Relaxed structures: TiCo3

In TiCo3, one Ti atom in 9 (site 1 of 2) was replaced by Hf or Ta. All runs used one cell of 36 atoms, in which the atoms and the lattice relaxed.

TiCo3 (C2/m), spin-polarized, relaxed in r2SCAN (doubtful):
{"group": "C2/m", "cell": {"a": 8.777, "b": 5.068, "c": 6.922, "beta": 115.05}, "sites": [["Co", "2b", 0, 0.5, 0], ["Co", "4e", 0.25, 0.25, 0], ["Co", "4i", 0.2181, 0.5, 0.6723], ["Co", "8j", 0.023, 0.2589, 0.3277], ["Ti", "2a", 0, 0, 0], ["Ti", "4i", 0.2181, 0, 0.6544]]}

TiCo3 (C2/m), spin-polarized, relaxed in PBEsol:
{"group": "C2/m", "cell": {"a": 8.718, "b": 5.033, "c": 6.794, "beta": 115.32}, "sites": [["Co", "2b", 0, 0.5, 0], ["Co", "4e", 0.25, 0.25, 0], ["Co", "4i", 0.2174, 0.5, 0.667], ["Co", "8j", 0.0252, 0.2574, 0.333], ["Ti", "2a", 0, 0, 0], ["Ti", "4i", 0.2222, 0, 0.6663]]}

Hf substituting for Ti (site 1 of 2) in TiCo3 (C2/m), 1 in 9, spin-polarized, relaxed in r2SCAN (doubtful):
{"group": "C2/m", "cell": {"a": 8.902, "b": 15.107, "c": 6.992, "beta": 115.83}, "sites": [["Co", "2b", 0, 0.5, 0], ["Co", "4e", 0.25, 0.25, 0], ["Co", "4g", 0, 0.1702, 0], ["Co", "4i", 0.2107, 0.5, 0.6646], ["Co", "8j", 0.0179, 0.2495, 0.3304], ["Co", "8j", 0.0181, 0.0889, 0.3335], ["Co", "8j", 0.021, 0.4181, 0.3268], ["Co", "8j", 0.2225, 0.1685, 0.6731], ["Co", "8j", 0.244, 0.416, 0.0025], ["Hf", "2a", 0, 0, 0], ["Ti", "4g", 0, 0.332, 0], ["Ti", "4i", 0.2188, 0, 0.6429], ["Ti", "8j", 0.2304, 0.335, 0.661]]}

Hf substituting for Ti (site 1 of 2) in TiCo3 (C2/m), 1 in 9, spin-polarized, relaxed in PBEsol:
{"group": "C2/m", "cell": {"a": 8.754, "b": 15.165, "c": 6.82, "beta": 115.33}, "sites": [["Co", "2b", 0, 0.5, 0], ["Co", "4e", 0.25, 0.25, 0], ["Co", "4g", 0, 0.1705, 0], ["Co", "4i", 0.2107, 0.5, 0.6608], ["Co", "8j", 0.0249, 0.2485, 0.3342], ["Co", "8j", 0.0255, 0.0883, 0.3384], ["Co", "8j", 0.0263, 0.4188, 0.3328], ["Co", "8j", 0.2185, 0.1679, 0.6667], ["Co", "8j", 0.2447, 0.415, 0.0017], ["Hf", "2a", 0, 0, 0], ["Ti", "4g", 0, 0.3331, 0], ["Ti", "4i", 0.2197, 0, 0.6637], ["Ti", "8j", 0.2239, 0.3344, 0.6694]]}

Ta substituting for Ti (site 1 of 2) in TiCo3 (C2/m), 1 in 9, spin-polarized, relaxed in r2SCAN (doubtful):
{"group": "C2/m", "cell": {"a": 8.81, "b": 15.194, "c": 6.929, "beta": 115.29}, "sites": [["Co", "2b", 0, 0.5, 0], ["Co", "4e", 0.25, 0.25, 0], ["Co", "4g", 0, 0.1681, 0], ["Co", "4i", 0.2144, 0.5, 0.6694], ["Co", "8j", 0.0214, 0.0874, 0.3303], ["Co", "8j", 0.0222, 0.2476, 0.3288], ["Co", "8j", 0.0225, 0.4191, 0.3271], ["Co", "8j", 0.219, 0.1677, 0.6719], ["Co", "8j", 0.2477, 0.4163, 0.0025], ["Ta", "2a", 0, 0, 0], ["Ti", "4g", 0, 0.3327, 0], ["Ti", "4i", 0.2163, 0, 0.6458], ["Ti", "8j", 0.2219, 0.3345, 0.658]]}

Ta substituting for Ti (site 1 of 2) in TiCo3 (C2/m), 1 in 9, spin-polarized, relaxed in PBEsol:
{"group": "C2/m", "cell": {"a": 8.733, "b": 15.127, "c": 6.799, "beta": 115.34}, "sites": [["Co", "2b", 0, 0.5, 0], ["Co", "4e", 0.25, 0.25, 0], ["Co", "4g", 0, 0.1683, 0], ["Co", "4i", 0.2145, 0.5, 0.6651], ["Co", "8j", 0.025, 0.087, 0.3346], ["Co", "8j", 0.0252, 0.248, 0.3337], ["Co", "8j", 0.0256, 0.4189, 0.3328], ["Co", "8j", 0.2179, 0.1672, 0.6669], ["Co", "8j", 0.2477, 0.416, 0.001], ["Ta", "2a", 0, 0, 0], ["Ti", "4g", 0, 0.3332, 0], ["Ti", "4i", 0.2205, 0, 0.6636], ["Ti", "8j", 0.2231, 0.3339, 0.6681]]}
